Relaxed structures: Ba3Fe2PbO9

In Ba3Fe2PbO9, a fraction x of the Ba atoms was replaced by Sr. Every composition used one cell of 15 atoms with 3 of these sites, and the atoms and the lattice relaxed.

Ba2SrFe2PbO9 (P-3m1), spin-polarized, relaxed in PBEsol (VASP):
{"group": "P-3m1", "cell": {"a": 5.634, "c": 6.989}, "sites": [["Ba", "2d", "1/3", "2/3", 0.3209], ["Fe", "2d", "1/3", "2/3", 0.8453], ["O", "3e", 0, 0.5, 0], ["O", "6i", 0.174, 0.3479, 0.691], ["Pb", "1b", 0, 0, 0.5], ["Sr", "1a", 0, 0, 0]]}

BaSr2Fe2PbO9 (P-3m1), spin-polarized, unstable to distortion according to a learned potential, relaxed in PBEsol (VASP):
{"group": "P-3m1", "cell": {"a": 5.614, "c": 6.886}, "sites": [["Ba", "1a", 0, 0, 0], ["Fe", "2d", "1/3", "2/3", 0.8443], ["O", "3e", 0, 0.5, 0], ["O", "6i", 0.1782, 0.3565, 0.679], ["Pb", "1b", 0, 0, 0.5], ["Sr", "2d", "1/3", "2/3", 0.3251]]}
